Relaxed structures: V2O3

Films of V2O3 with (11-20) faces were cut to different thicknesses. Each has the bulk's composition, and bare surfaces. The in-plane lattice was held at the bulk's, and all atoms relaxed.

The (11-20) surface of V2O3 (R-3c), 4.8 Å film, spin-polarized, relaxed in r2SCAN:
20
Lattice="7.3995 0.2046 0 -0.8695 5.4133 0 0 0 17.0513" pbc="T T F"
O -0.217 1.353 6.558
O 1.972 3.269 6.578
O 4.123 5.056 6.578
V 0.361 2.859 7.348
V 3.886 3.213 7.298
V 2.209 5.112 7.298
V 5.735 5.465 7.348
O 5.779 3.431 7.925
O 0.317 4.894 7.925
O 3.482 1.456 8.192
O 3.048 4.162 8.86
O 6.213 0.724 9.126
O 0.751 2.187 9.126
V 0.795 0.153 9.703
V 6.169 2.759 9.703
V 4.321 0.506 9.754
V 2.644 2.405 9.754
O 2.407 0.562 10.474
O 4.558 2.349 10.474
O -0.652 4.06 10.493

The (11-20) surface of V2O3 (R-3c), 4.8 Å film, spin-polarized, relaxed in PBEsol (doubtful):
20
Lattice="7.2725 0 0 -1.0037 5.3932 0 0 0 17.0513" pbc="T T F"
O -0.251 1.348 6.629
O 1.868 3.192 6.632
O 3.898 4.898 6.632
V 0.181 2.898 7.392
V 3.66 3.149 7.433
V 2.106 4.941 7.433
V 5.586 5.192 7.392
O 5.534 3.201 7.987
O 0.233 4.889 7.987
O 3.385 1.348 8.092
O 2.883 4.045 8.959
O 6.035 0.505 9.065
O 0.735 2.192 9.065
V 4.162 0.453 9.618
V 2.608 2.244 9.618
V 0.683 0.201 9.66
V 6.088 2.495 9.66
O 2.37 0.495 10.419
O 4.4 2.201 10.419
O -0.753 4.045 10.422

The (11-20) surface of V2O3 (R-3c), 7.2 Å film, spin-polarized, relaxed in r2SCAN (doubtful):
30
Lattice="7.3995 0.2046 0 -0.8695 5.4133 0 0 0 19.4385" pbc="T T F"
O -0.217 1.353 6.418
O 2.01 3.36 6.531
O 4.085 4.964 6.531
V 0.342 2.879 7.203
V 5.753 5.446 7.203
V 3.893 3.181 7.36
V 2.202 5.143 7.36
O 5.765 3.42 7.853
O 0.33 4.905 7.853
O 3.482 1.456 8.144
O 3.048 4.162 8.865
O 6.172 0.659 8.957
O 0.793 2.252 8.957
V 0.658 0.344 9.662
V 6.307 2.568 9.662
V 4.358 0.446 9.776
V 2.607 2.465 9.776
O 2.472 0.557 10.482
O 4.492 2.355 10.482
O -0.652 4.06 10.573
O -0.217 1.353 11.295
O 2.065 3.317 11.586
O 4.03 5.007 11.586
V 0.193 3.079 12.078
V 5.902 5.245 12.078
V 4.042 2.981 12.236
V 2.053 5.343 12.236
O 5.71 3.463 12.907
O 0.386 4.862 12.907
O 3.482 1.456 13.021

The (11-20) surface of V2O3 (R-3c), 7.2 Å film, spin-polarized, relaxed in PBEsol (doubtful):
30
Lattice="7.2725 0 0 -1.0037 5.3932 0 0 0 19.4385" pbc="T T F"
O -0.251 1.348 6.31
O 1.958 3.152 6.821
O 3.809 4.938 6.821
V 0.176 2.731 7.365
V 5.591 5.359 7.365
V 3.652 3.123 7.671
O 5.571 3.218 7.722
O 0.196 4.872 7.722
V 2.115 4.967 7.671
O 3.385 1.348 8.334
O 5.878 0.404 9.067
O 0.892 2.293 9.067
O 2.883 4.045 9.143
V 0.501 0.383 9.426
V 6.27 2.314 9.426
V 4.137 0.383 10.012
V 2.634 2.314 10.012
O -0.753 4.045 10.296
O 2.242 0.404 10.372
O 4.528 2.293 10.372
O -0.251 1.348 11.105
O 1.935 3.218 11.717
O 3.832 4.872 11.717
V 0.016 3.123 11.768
V 5.751 4.967 11.768
V 3.812 2.731 12.073
V 1.955 5.359 12.073
O 5.594 3.152 12.618
O 0.172 4.938 12.618
O 3.385 1.348 13.129

The (11-20) surface of V2O3 (R-3c), 9.5 Å film, spin-polarized, relaxed in r2SCAN:
40
Lattice="7.3995 0.2046 0 -0.8695 5.4133 0 0 0 21.8256" pbc="T T F"
O -0.217 1.353 6.389
O 1.954 3.331 6.475
O 4.142 4.994 6.475
V 0.331 2.877 7.179
V 5.764 5.448 7.179
V 3.888 3.197 7.256
V 2.207 5.128 7.256
O 5.78 3.419 7.869
O 0.316 4.906 7.869
O 3.482 1.456 8.104
O 3.048 4.162 8.768
O 6.168 0.679 8.919
O 0.797 2.232 8.919
V 0.669 0.282 9.633
V 6.296 2.63 9.633
V 4.369 0.446 9.697
V 2.596 2.465 9.697
O 2.456 0.563 10.431
O 4.509 2.348 10.431
O -0.652 4.06 10.611
O -0.217 1.353 11.215
O 2.021 3.27 11.394
O 4.074 5.055 11.394
V 3.934 3.153 12.129
V 2.161 5.172 12.129
V 0.234 2.988 12.193
V 5.861 5.336 12.193
O 5.733 3.386 12.906
O 0.362 4.939 12.906
O 3.482 1.456 13.058
O 3.048 4.162 13.722
O 6.214 0.712 13.956
O 0.75 2.199 13.956
V 0.766 0.17 14.647
V 4.323 0.49 14.569
V 2.642 2.421 14.569
V 6.199 2.741 14.647
O 2.388 0.624 15.351
O 4.576 2.287 15.351
O -0.652 4.06 15.436

The (11-20) surface of V2O3 (R-3c), 9.5 Å film, spin-polarized, relaxed in PBEsol (doubtful):
40
Lattice="7.2725 0 0 -1.0037 5.3932 0 0 0 21.8256" pbc="T T F"
O -0.251 1.348 6.629
O 1.85 3.226 6.624
O 3.917 4.864 6.624
V 0.156 2.95 7.318
V 5.611 5.14 7.318
V 3.661 3.124 7.465
V 2.106 4.966 7.465
O 3.385 1.348 8.136
O 5.508 3.192 8.059
O 0.259 4.898 8.059
O 2.883 4.045 8.943
O 6.012 0.462 8.966
O 0.758 2.235 8.966
V 0.582 0.35 9.683
V 4.224 0.411 9.733
V 2.547 2.286 9.733
V 6.189 2.347 9.683
O 2.368 0.443 10.482
O 4.403 2.253 10.482
O -0.753 4.045 10.55
O -0.251 1.348 11.276
O 1.866 3.14 11.344
O 3.901 4.95 11.344
V 0.08 3.046 12.142
V 3.722 3.107 12.093
V 2.045 4.983 12.093
V 5.687 5.044 12.142
O 3.385 1.348 12.883
O 5.511 3.158 12.859
O 0.256 4.931 12.859
O 2.883 4.045 13.69
O 6.01 0.495 13.767
O 0.761 2.201 13.767
V 4.163 0.428 14.361
V 2.608 2.269 14.361
V 0.658 0.253 14.508
V 6.113 2.443 14.508
O 2.352 0.529 15.202
O 4.419 2.167 15.202
O -0.753 4.045 15.196
